Relaxed structures: Pt3Ga7

In Pt3Ga7, one Ga atom in 28 (4-fold site) was replaced by Si or Ge. All runs used one cell of 40 atoms, in which the atoms and the lattice relaxed.

Si substituting for Ga (4-fold site) in Pt3Ga7 (Im-3m), 1 in 28, relaxed in PBEsol:
{"group": "P-4m2", "cell": {"a": 8.786, "c": 8.697}, "sites": [["Ga", "1a", 0, 0, 0], ["Ga", "1b", 0.5, 0.5, 0], ["Ga", "1d", 0, 0, 0.5], ["Ga", "4j", 0, 0.2496, 0.7526], ["Ga", "4k", 0.2487, 0.5, 0.7509], ["Ga", "8l", 0.1634, 0.3338, 0.4175], ["Ga", "8l", 0.167, 0.3356, 0.0872], ["Pt", "2g", 0, 0.5, 0.5932], ["Pt", "2g", 0, 0.5, 0.9124], ["Pt", "4j", 0, 0.1587, 0.2496], ["Pt", "4k", 0.3435, 0.5, 0.2589], ["Si", "1c", 0.5, 0.5, 0.5]]}

Ge substituting for Ga (4-fold site) in Pt3Ga7 (Im-3m), 1 in 28, relaxed in PBEsol:
{"group": "P-4m2", "cell": {"a": 8.776, "c": 8.752}, "sites": [["Ga", "1a", 0, 0, 0], ["Ga", "1b", 0.5, 0.5, 0], ["Ga", "1d", 0, 0, 0.5], ["Ga", "4j", 0, 0.2499, 0.7513], ["Ga", "4k", 0.2489, 0.5, 0.7526], ["Ga", "8l", 0.1643, 0.3343, 0.4161], ["Ga", "8l", 0.1653, 0.3345, 0.0856], ["Ge", "1c", 0.5, 0.5, 0.5], ["Pt", "2g", 0, 0.5, 0.5922], ["Pt", "2g", 0, 0.5, 0.9106], ["Pt", "4j", 0, 0.1586, 0.25], ["Pt", "4k", 0.3413, 0.5, 0.2516]]}
